Relaxed structures: Sb4Se3Te3

Sheets with different numbers of (001) layers were taken from layered Sb4Se3Te3, stacked as in the bulk. Indices refer to the conventional cell of the ordered crystal (P-1). On the hexagonal axes of the simpler crystal in which Se and Te aren't told apart, (001) is of the type {0001}. Each sheet stands free in vacuum, and its atoms and in-plane lattice relaxed.

Sb4Se3Te3 (C2/m), relaxed in PBE+D3(BJ) (VASP):
{"group": "C2/m", "cell": {"a": 19.469, "b": 4.151, "c": 7.189, "beta": 96.79}, "sites": [["Sb", "4i", 0.0957, 0.5, 0.1832], ["Sb", "4i", 0.1016, 0, 0.7103], ["Se", "2a", 0, 0, 0], ["Se", "4i", 0.1809, 0.5, 0.8952], ["Te", "2d", 0, 0.5, 0.5], ["Te", "4i", 0.1857, 0, 0.3863]]}

A sheet of Sb4Se3Te3 (C2/m), 1 layer, relaxed in PBE+D3(BJ) (VASP):
10
Lattice="7.138 0.0124 0 -0.0072 4.1249 0 0 0 20.1787" pbc="T T F"
Te 4.78 0.008 6.46
Se 1.177 2.064 6.579
Sb 2.304 0.004 8.124
Sb 6.036 2.073 8.199
Se 0 0 10.089
Te 3.565 2.069 10.089
Sb 1.095 2.064 11.98
Sb 4.834 0.008 12.055
Se 5.954 2.073 13.6
Te 2.358 0.004 13.719

A sheet of Sb4Se3Te3 (C2/m), 2 layers, relaxed in PBE+D3(BJ) (VASP):
20
Lattice="7.1603 0.0123 0 -0.0073 4.1364 0 0 0 29.9135" pbc="T T F"
Te 4.814 0.021 6.469
Se 1.212 2.083 6.604
Sb 2.335 0.017 8.142
Sb 6.074 2.091 8.197
Se 0.018 0.013 10.072
Te 3.614 2.087 10.11
Sb 1.11 2.083 11.942
Sb 4.879 0.021 12.074
Se 6.021 2.092 13.617
Te 2.361 0.017 13.693
Te 3.708 2.089 16.22
Se 0.048 0.015 16.296
Sb 1.191 2.085 17.84
Sb 4.959 0.023 17.971
Te 2.456 0.019 19.804
Se 6.052 2.093 19.842
Sb 7.156 0.027 21.717
Sb 3.734 2.09 21.772
Se 4.857 0.023 23.309
Te 1.255 2.085 23.445
